Sr3AlIn2 (P4/mmm)

This crystal was built from Sr3MgIn2 (P4/mmm) by replacing Mg by Al.

Method
The geometry is from r2SCAN (500 eV cutoff) under symmetry constraints. Values from the hybrid HSE06 follow a separate relaxation.

Computing times, on virtual CPUs of a shared AMD EPYC server
Method | k-points | One run
r2SCAN | 10×10×3 | 36 s on 1 CPU
HSE06 | 8×8×3 | 37 s on 4 CPUs
One run is the wall time to compute the 6-atom cell from scratch, at fixed geometry with those k-points, plus any analysis of its bands, orbitals and charges, which differs between methods.

A machine-learned potential finds that this structure, once disturbed, distorts and gains at least 14 meV per atom. The plasma energy is the unscreened one, from the bands' slopes on the Fermi surface, which was sampled on a fine grid of its own, and not on the k-mesh. It is not the plasmon's energy, which is shifted by transitions between bands. Among metals that have been measured, Drude fits to optical data mostly come within 10% of such values for simple and noble metals. They are up to about 40% lower for transition metals and their compounds, and lower still for strongly correlated ones. The mean over directions is a root mean square. The product ρλ of resistivity and mean free path follows from the Fermi surface alone, which was sampled on a fine grid of its own, and not on the k-mesh. It assumes one mean free path λ for all electrons, and gives neither ρ nor λ by itself. The smaller it is, the less resistivity a thin film's or wire's surfaces add. As a guide to real films it is rough: among metals that have been measured, fits to resistivity against thickness match it for some, and are larger for most, at times tenfold. The mean over directions is a harmonic one. HSE06 tends to make a metal's bands too wide and its moments too large, so a GGA is often nearer to measurement.

Structure
The crystal is tetragonal (P4/mmm). Its primitive cell in extended XYZ format, in Å:
6
Lattice="3.9957 0 0 0 3.9957 0 0 0 12.225" pbc="T T T"
Al 1.998 1.998 6.113
Sr 0 0 0
Sr 0 0 4.163
Sr 0 0 8.062
In 1.998 1.998 2.106
In 1.998 1.998 10.119

Properties
Method | Formation energy (eV/atom) | Volume per atom (Å³) | Drude plasma energy (mean over directions), in eV | Resistivity times mean free path, ρλ (mean over directions), in 10⁻¹⁶ Ω m²
r2SCAN | −0.396 | 32.53 | 5.36 | 14.6
HSE06 | −0.324 | 32.75 | n/a | n/a

It has no band gap in r2SCAN. It has none in HSE06 either.

Stability
At 0 K, PBEsol in a DFT program finds no imaginary vibration at the zone centre, though the machine-learned potential PET-OMat-S finds it unstable, with imaginary vibration in a supercell of 24 atoms (down to 53i cm⁻¹).